Relaxed structures: Pb3SnSTe3

Biaxial strain was applied to Pb3SnSTe3 in the (001) plane. Positive strain is tensile. Indices refer to the conventional cell of the ordered crystal (P4/mmm). The atoms and the rest of the lattice relaxed, so that the only stress is the imposed one.

Pb3SnSTe3 (P4/mmm), unstable to distortion according to a learned potential, relaxed in PBEsol (VASP):
{"group": "P4/mmm", "cell": {"a": 4.442, "c": 12.555}, "sites": [["Pb", "1b", 0, 0, 0.5], ["Pb", "2h", 0.5, 0.5, 0.2652], ["S", "1d", 0.5, 0.5, 0.5], ["Sn", "1a", 0, 0, 0], ["Te", "1c", 0.5, 0.5, 0], ["Te", "2g", 0, 0, 0.2471]]}

Pb3SnSTe3 (P4/mmm), -0.5% biaxial strain in the (001) plane, relaxed in PBEsol (VASP):
{"group": "P4/mmm", "cell": {"a": 4.42, "c": 12.561}, "sites": [["Pb", "1b", 0, 0, 0.5], ["Pb", "2h", 0.5, 0.5, 0.2653], ["S", "1d", 0.5, 0.5, 0.5], ["Sn", "1a", 0, 0, 0], ["Te", "1c", 0.5, 0.5, 0], ["Te", "2g", 0, 0, 0.2469]]}

Pb3SnSTe3 (P4/mmm), +0.5% biaxial strain in the (001) plane, relaxed in PBEsol (VASP):
{"group": "P4/mmm", "cell": {"a": 4.464, "c": 12.549}, "sites": [["Pb", "1b", 0, 0, 0.5], ["Pb", "2h", 0.5, 0.5, 0.2651], ["S", "1d", 0.5, 0.5, 0.5], ["Sn", "1a", 0, 0, 0], ["Te", "1c", 0.5, 0.5, 0], ["Te", "2g", 0, 0, 0.2473]]}

Pb3SnSTe3 (P4/mmm), +1% biaxial strain in the (001) plane, relaxed in PBEsol (VASP):
{"group": "P4/mmm", "cell": {"a": 4.486, "c": 12.544}, "sites": [["Pb", "1b", 0, 0, 0.5], ["Pb", "2h", 0.5, 0.5, 0.265], ["S", "1d", 0.5, 0.5, 0.5], ["Sn", "1a", 0, 0, 0], ["Te", "1c", 0.5, 0.5, 0], ["Te", "2g", 0, 0, 0.2475]]}

Pb3SnSTe3 (P4/mmm), +1% biaxial strain in the (001) plane, other dimensions held, relaxed in PBEsol (VASP):
{"group": "P4/mmm", "cell": {"a": 4.486, "c": 12.555}, "sites": [["Pb", "1b", 0, 0, 0.5], ["Pb", "2h", 0.5, 0.5, 0.2651], ["S", "1d", 0.5, 0.5, 0.5], ["Sn", "1a", 0, 0, 0], ["Te", "1c", 0.5, 0.5, 0], ["Te", "2g", 0, 0, 0.2475]]}
